Relaxed structures: InSc2Al4N7

Biaxial strain was applied to InSc2Al4N7 in the (0001) plane. Positive strain is tensile. Indices refer to the conventional cell of the ordered crystal (R3m). The atoms and the rest of the lattice relaxed, so that the only stress is the imposed one.

InSc2Al4N7 (R3m), -2% biaxial strain in the (0001) plane, relaxed in r2SCAN (VASP):
{"group": "R3m", "cell": {"a": 3.178, "c": 57.139}, "sites": [["Al", "3a", 0, 0, 0.282], ["Al", "3a", 0, 0, 0.4302], ["Al", "3a", 0, 0, 0.5716], ["Al", "3a", 0, 0, 0.8611], ["In", "3a", 0, 0, 0.1461], ["N", "3a", 0, 0, 0.0336], ["N", "3a", 0, 0, 0.1843], ["N", "3a", 0, 0, 0.3149], ["N", "3a", 0, 0, 0.4627], ["N", "3a", 0, 0, 0.6046], ["N", "3a", 0, 0, 0.7528], ["N", "3a", 0, 0, 0.8942], ["Sc", "3a", 0, 0, 0.7154], ["Sc", "3a", 0, 0, 0.9966]]}

InSc2Al4N7 (R3m), -2% biaxial strain in the (0001) plane, relaxed in PBEsol (VASP):
{"group": "R3m", "cell": {"a": 3.174, "c": 57.04}, "sites": [["Al", "3a", 0, 0, 0.2822], ["Al", "3a", 0, 0, 0.4299], ["Al", "3a", 0, 0, 0.5716], ["Al", "3a", 0, 0, 0.861], ["In", "3a", 0, 0, 0.146], ["N", "3a", 0, 0, 0.0337], ["N", "3a", 0, 0, 0.1841], ["N", "3a", 0, 0, 0.3153], ["N", "3a", 0, 0, 0.4626], ["N", "3a", 0, 0, 0.6048], ["N", "3a", 0, 0, 0.7525], ["N", "3a", 0, 0, 0.8942], ["Sc", "3a", 0, 0, 0.7153], ["Sc", "3a", 0, 0, 0.9969]]}

InSc2Al4N7 (R3m), -1% biaxial strain in the (0001) plane, relaxed in r2SCAN (VASP):
{"group": "R3m", "cell": {"a": 3.21, "c": 56.87}, "sites": [["Al", "3a", 0, 0, 0.282], ["Al", "3a", 0, 0, 0.4301], ["Al", "3a", 0, 0, 0.5715], ["Al", "3a", 0, 0, 0.861], ["In", "3a", 0, 0, 0.1458], ["N", "3a", 0, 0, 0.0338], ["N", "3a", 0, 0, 0.1842], ["N", "3a", 0, 0, 0.3151], ["N", "3a", 0, 0, 0.4628], ["N", "3a", 0, 0, 0.6047], ["N", "3a", 0, 0, 0.7528], ["N", "3a", 0, 0, 0.8942], ["Sc", "3a", 0, 0, 0.7153], ["Sc", "3a", 0, 0, 0.9966]]}

InSc2Al4N7 (R3m), -1% biaxial strain in the (0001) plane, relaxed in PBEsol (VASP):
{"group": "R3m", "cell": {"a": 3.207, "c": 56.755}, "sites": [["Al", "3a", 0, 0, 0.2823], ["Al", "3a", 0, 0, 0.4298], ["Al", "3a", 0, 0, 0.5716], ["Al", "3a", 0, 0, 0.8609], ["In", "3a", 0, 0, 0.1457], ["N", "3a", 0, 0, 0.0339], ["N", "3a", 0, 0, 0.1841], ["N", "3a", 0, 0, 0.3155], ["N", "3a", 0, 0, 0.4627], ["N", "3a", 0, 0, 0.6049], ["N", "3a", 0, 0, 0.7525], ["N", "3a", 0, 0, 0.8943], ["Sc", "3a", 0, 0, 0.7151], ["Sc", "3a", 0, 0, 0.9968]]}

InSc2Al4N7 (R3m), +1% biaxial strain in the (0001) plane, relaxed in r2SCAN (VASP):
{"group": "R3m", "cell": {"a": 3.275, "c": 56.332}, "sites": [["Al", "3a", 0, 0, 0.1392], ["Al", "3a", 0, 0, 0.4286], ["Al", "3a", 0, 0, 0.5701], ["Al", "3a", 0, 0, 0.7179], ["In", "3a", 0, 0, 0.8546], ["N", "3a", 0, 0, 0.1056], ["N", "3a", 0, 0, 0.2471], ["N", "3a", 0, 0, 0.395], ["N", "3a", 0, 0, 0.5371], ["N", "3a", 0, 0, 0.6845], ["N", "3a", 0, 0, 0.8157], ["N", "3a", 0, 0, 0.966], ["Sc", "3a", 0, 0, 0.0036], ["Sc", "3a", 0, 0, 0.2851]]}

InSc2Al4N7 (R3m), +1% biaxial strain in the (0001) plane, relaxed in PBEsol (VASP):
{"group": "R3m", "cell": {"a": 3.271, "c": 56.178}, "sites": [["Al", "3a", 0, 0, 0.2823], ["Al", "3a", 0, 0, 0.4296], ["Al", "3a", 0, 0, 0.5715], ["Al", "3a", 0, 0, 0.8606], ["In", "3a", 0, 0, 0.1453], ["N", "3a", 0, 0, 0.0341], ["N", "3a", 0, 0, 0.1841], ["N", "3a", 0, 0, 0.316], ["N", "3a", 0, 0, 0.4629], ["N", "3a", 0, 0, 0.6052], ["N", "3a", 0, 0, 0.7525], ["N", "3a", 0, 0, 0.8944], ["Sc", "3a", 0, 0, 0.7148], ["Sc", "3a", 0, 0, 0.9966]]}

InSc2Al4N7 (R3m), +2% biaxial strain in the (0001) plane, relaxed in r2SCAN (VASP):
{"group": "R3m", "cell": {"a": 3.307, "c": 56.058}, "sites": [["Al", "3a", 0, 0, 0.2822], ["Al", "3a", 0, 0, 0.4298], ["Al", "3a", 0, 0, 0.5714], ["Al", "3a", 0, 0, 0.8607], ["In", "3a", 0, 0, 0.1451], ["N", "3a", 0, 0, 0.0341], ["N", "3a", 0, 0, 0.1843], ["N", "3a", 0, 0, 0.3158], ["N", "3a", 0, 0, 0.463], ["N", "3a", 0, 0, 0.6051], ["N", "3a", 0, 0, 0.7529], ["N", "3a", 0, 0, 0.8944], ["Sc", "3a", 0, 0, 0.7148], ["Sc", "3a", 0, 0, 0.9963]]}

InSc2Al4N7 (R3m), +2% biaxial strain in the (0001) plane, relaxed in PBEsol (VASP):
{"group": "R3m", "cell": {"a": 3.304, "c": 55.887}, "sites": [["Al", "3a", 0, 0, 0.2824], ["Al", "3a", 0, 0, 0.4295], ["Al", "3a", 0, 0, 0.5714], ["Al", "3a", 0, 0, 0.8605], ["In", "3a", 0, 0, 0.145], ["N", "3a", 0, 0, 0.0342], ["N", "3a", 0, 0, 0.1841], ["N", "3a", 0, 0, 0.3162], ["N", "3a", 0, 0, 0.4629], ["N", "3a", 0, 0, 0.6054], ["N", "3a", 0, 0, 0.7526], ["N", "3a", 0, 0, 0.8945], ["Sc", "3a", 0, 0, 0.7146], ["Sc", "3a", 0, 0, 0.9966]]}

InSc2Al4N7 (R3m), +2% biaxial strain in the (0001) plane, other dimensions held, relaxed in r2SCAN (VASP):
{"group": "R3m", "cell": {"a": 3.307, "c": 56.604}, "sites": [["Al", "3a", 0, 0, 0.2822], ["Al", "3a", 0, 0, 0.4299], ["Al", "3a", 0, 0, 0.5715], ["Al", "3a", 0, 0, 0.8608], ["In", "3a", 0, 0, 0.1452], ["N", "3a", 0, 0, 0.0341], ["N", "3a", 0, 0, 0.1842], ["N", "3a", 0, 0, 0.3156], ["N", "3a", 0, 0, 0.463], ["N", "3a", 0, 0, 0.605], ["N", "3a", 0, 0, 0.7528], ["N", "3a", 0, 0, 0.8944], ["Sc", "3a", 0, 0, 0.7149], ["Sc", "3a", 0, 0, 0.9964]]}

InSc2Al4N7 (R3m), +2% biaxial strain in the (0001) plane, other dimensions held, relaxed in PBEsol (VASP):
{"group": "R3m", "cell": {"a": 3.304, "c": 56.468}, "sites": [["Al", "3a", 0, 0, 0.2824], ["Al", "3a", 0, 0, 0.4296], ["Al", "3a", 0, 0, 0.5715], ["Al", "3a", 0, 0, 0.8606], ["In", "3a", 0, 0, 0.1451], ["N", "3a", 0, 0, 0.0342], ["N", "3a", 0, 0, 0.1841], ["N", "3a", 0, 0, 0.3161], ["N", "3a", 0, 0, 0.4629], ["N", "3a", 0, 0, 0.6053], ["N", "3a", 0, 0, 0.7525], ["N", "3a", 0, 0, 0.8944], ["Sc", "3a", 0, 0, 0.7147], ["Sc", "3a", 0, 0, 0.9966]]}
